Relaxed structures: TiCoSi

In TiCoSi, every Co atom was replaced by Mo, Ru or Pt. Each began in the structure of TiCoSi, and the atoms and the lattice relaxed within its symmetry.

TiRuSi (P-62m), held on the lattice of TiCoSi, relaxed in r2SCAN:
{"group": "P-62m", "cell": {"a": 5.972, "c": 3.703}, "sites": [["Ru", "3g", 0, 0.7497, 0.5], ["Si", "1a", 0, 0, 0], ["Si", "2d", "1/3", "2/3", 0.5], ["Ti", "3f", 0, 0.4385, 0]]}

TiRuSi (P-62m), held on the lattice of TiCoSi, relaxed in PBEsol:
{"group": "P-62m", "cell": {"a": 5.956, "c": 3.68}, "sites": [["Ru", "3g", 0, 0.75, 0.5], ["Si", "1a", 0, 0, 0], ["Si", "2d", "1/3", "2/3", 0.5], ["Ti", "3f", 0, 0.4372, 0]]}
